Crystal record: Rb2LiCrBr6 (P-3m1)

The starting structure is a calculated one, made by putting other elements into a structure from the Materials Project or the Crystallography Open Database and relaxing it with the learned potential PET-OMat.

Method
Our DFT code relaxed the cell in HSE06, with our DFT code's soft PAW datasets, plane waves to 420 eV, Gaussian smearing of 0.02 eV. That geometry also served for PBEsol+SOC (VASP). A copy was also relaxed with r2SCAN (our DFT code) and the machine-learned potential PET-OMat-S+D3(BJ).

Computing times, on virtual CPUs of a shared AMD EPYC server
Method | k-points | One run
HSE06 (our DFT code) | 4×4×4 | 56 s on 4 CPUs
r2SCAN (our DFT code) | 4×4×4 | 61 s on 1 CPU
PBEsol+SOC (VASP) | 4×4×4 | not given
MS1 (VASP) | 4×4×4 | not given
r2SCAN+rVV10 (our DFT code) | 4×4×4 | 31 s on 1 CPU
HISS (our DFT code) | 2×2×2 | 53 s on 1 CPU
PET-OMat-S+D3(BJ) | n/a | under 1 s on 1 CPU
PBEsol+DMFT (w2dynamics) | 6×6×6 | not given
One run is the wall time to compute the 10-atom cell from scratch, at fixed geometry with those k-points, plus any analysis of its bands, orbitals and charges, which differs between methods. DMFT's k-points and times are for primitive cells, which can have fewer atoms, and one run covers its bands and all the iterations of its loop.

The formation energy's elemental references include the Br2 molecule. Bulk Rb2LiCrBr6 was computed with parallel spins. At its relaxed geometry under PBEsol, the lower of two antiparallel starts ends within 15 meV per magnetic atom, so the true order is left open.

Structure
The crystal is trigonal, P-3m1 (No. 164), with a = 7.485 Å, c = 6.487 Å. Its sites are Li 1a (0, 0, 0); Cr 1b (0, 0, 1/2); Br 6i (0.1572, 0.3144, 0.271); Rb 2d (2/3, 1/3, 0.290).

Properties
Property | HSE06 | r2SCAN | PBEsol+SOC | PET-OMat-S+D3(BJ)
Band gap (eV) | 3.05 | 2.15 | 1.46 | n/a
Formation energy (eV/atom) | −1.612 | −1.729 | n/a | −1.629
Spin moment per atom (μB) | 0.30 | 0.30 | 0.30 | n/a
Volume per atom (Å³) | 31.47 | 30.37 | n/a | 29.17
Bulk modulus (GPa) | n/a | n/a | n/a | 15
Harmonic-mean hole mass (m_e) | n/a | 1.32 | n/a | n/a

Dynamical mean-field theory (PBEsol+DMFT in w2dynamics; U = 5.7 eV and J = 0.7 eV on Cr d; a static U of 3 eV on Br p) describes the paramagnet at 600 K. Such results depend on U and J, and a gap is typically 0.6 eV off. The paramagnet is an insulator, whose states are 67% Cr d just below the gap and 58% just above. It has a gap of about 1.9 eV and unscreened d moments of up to 3.2 μB.

Stability
At 0 K, PBEsol in our DFT code finds no imaginary vibration at the zone centre.